Relaxed structures: Cu2ZnSnS4

In Cu2ZnSnS4, one Zn atom in 4 was replaced by Na, Hf or Ta. All runs used one cell of 32 atoms, in which the atoms and the lattice relaxed.

Na substituting for Zn in Cu2ZnSnS4 (I-42m), 1 in 4, relaxed in r2SCAN:
{"group": "I-4m2", "cell": {"a": 7.709, "c": 21.764}, "sites": [["Cu", "16j", 0.2434, 0.2459, 0.3741], ["Na", "2a", 0, 0, 0], ["S", "8i", 0, 0.2453, 0.4354], ["S", "8i", 0, 0.251, 0.6864], ["S", "8i", 0, 0.2588, 0.9254], ["S", "8i", 0, 0.2619, 0.1821], ["Sn", "4e", 0, 0, 0.2457], ["Sn", "4f", 0, 0.5, 0.5052], ["Zn", "2b", 0, 0, 0.5], ["Zn", "2c", 0, 0.5, 0.25], ["Zn", "2d", 0, 0.5, 0.75]]}

Na substituting for Zn in Cu2ZnSnS4 (I-42m), 1 in 4, relaxed in PBEsol:
{"group": "I-4m2", "cell": {"a": 7.657, "c": 21.602}, "sites": [["Cu", "16j", 0.243, 0.2458, 0.3737], ["Na", "2a", 0, 0, 0], ["S", "8i", 0, 0.2435, 0.4344], ["S", "8i", 0, 0.2523, 0.6856], ["S", "8i", 0, 0.2578, 0.9241], ["S", "8i", 0, 0.264, 0.1811], ["Sn", "4e", 0, 0, 0.2455], ["Sn", "4f", 0, 0.5, 0.5052], ["Zn", "2b", 0, 0, 0.5], ["Zn", "2c", 0, 0.5, 0.25], ["Zn", "2d", 0, 0.5, 0.75]]}

Hf substituting for Zn in Cu2ZnSnS4 (I-42m), 1 in 4, relaxed in r2SCAN:
{"group": "I-4m2", "cell": {"a": 7.779, "c": 21.619}, "sites": [["Cu", "16j", 0.244, 0.2511, 0.3729], ["Hf", "2a", 0, 0, 0], ["S", "8i", 0, 0.2324, 0.4309], ["S", "8i", 0, 0.2346, 0.9281], ["S", "8i", 0, 0.2571, 0.1854], ["S", "8i", 0, 0.2596, 0.684], ["Sn", "4e", 0, 0, 0.2512], ["Sn", "4f", 0, 0.5, 0.0023], ["Zn", "2b", 0, 0, 0.5], ["Zn", "2c", 0, 0.5, 0.25], ["Zn", "2d", 0, 0.5, 0.75]]}

Hf substituting for Zn in Cu2ZnSnS4 (I-42m), 1 in 4, relaxed in PBEsol:
{"group": "I-4m2", "cell": {"a": 7.727, "c": 21.385}, "sites": [["Cu", "16j", 0.2447, 0.251, 0.373], ["Hf", "2a", 0, 0, 0], ["S", "8i", 0, 0.2332, 0.4306], ["S", "8i", 0, 0.2354, 0.9274], ["S", "8i", 0, 0.26, 0.184], ["S", "8i", 0, 0.2626, 0.6825], ["Sn", "4e", 0, 0, 0.2513], ["Sn", "4f", 0, 0.5, 0.0016], ["Zn", "2b", 0, 0, 0.5], ["Zn", "2c", 0, 0.5, 0.25], ["Zn", "2d", 0, 0.5, 0.75]]}

Hf substituting for Zn in Cu2ZnSnS4 (I-42m), 1 in 4, relaxed in HSE06:
{"group": "I-4m2", "cell": {"a": 7.816, "c": 21.802}, "sites": [["Cu", "16j", 0.2422, 0.2518, 0.3729], ["Hf", "2a", 0, 0, 0], ["S", "8i", 0, 0.2338, 0.9294], ["S", "8i", 0, 0.2388, 0.433], ["S", "8i", 0, 0.2539, 0.1868], ["S", "8i", 0, 0.256, 0.685], ["Sn", "4e", 0, 0, 0.2513], ["Sn", "4f", 0, 0.5, 0.5], ["Zn", "2b", 0, 0, 0.5], ["Zn", "2c", 0, 0.5, 0.25], ["Zn", "2d", 0, 0.5, 0.75]]}

Ta substituting for Zn in Cu2ZnSnS4 (I-42m), 1 in 4, relaxed in r2SCAN:
{"group": "I-4m2", "cell": {"a": 7.829, "c": 21.28}, "sites": [["Cu", "16j", 0.2449, 0.2532, 0.3733], ["S", "8i", 0, 0.2223, 0.9297], ["S", "8i", 0, 0.237, 0.4314], ["S", "8i", 0, 0.2556, 0.186], ["S", "8i", 0, 0.2637, 0.6818], ["Sn", "4e", 0, 0, 0.2537], ["Sn", "4f", 0, 0.5, 0.5011], ["Ta", "2a", 0, 0, 0], ["Zn", "2b", 0, 0, 0.5], ["Zn", "2c", 0, 0.5, 0.25], ["Zn", "2d", 0, 0.5, 0.75]]}

Ta substituting for Zn in Cu2ZnSnS4 (I-42m), 1 in 4, relaxed in PBEsol:
{"group": "I-4m2", "cell": {"a": 7.777, "c": 21.059}, "sites": [["Cu", "16j", 0.2455, 0.2532, 0.3734], ["S", "8i", 0, 0.2227, 0.9288], ["S", "8i", 0, 0.2359, 0.4307], ["S", "8i", 0, 0.2574, 0.1848], ["S", "8i", 0, 0.2661, 0.6806], ["Sn", "4e", 0, 0, 0.254], ["Sn", "4f", 0, 0.5, 0.5013], ["Ta", "2a", 0, 0, 0], ["Zn", "2b", 0, 0, 0.5], ["Zn", "2c", 0, 0.5, 0.25], ["Zn", "2d", 0, 0.5, 0.75]]}
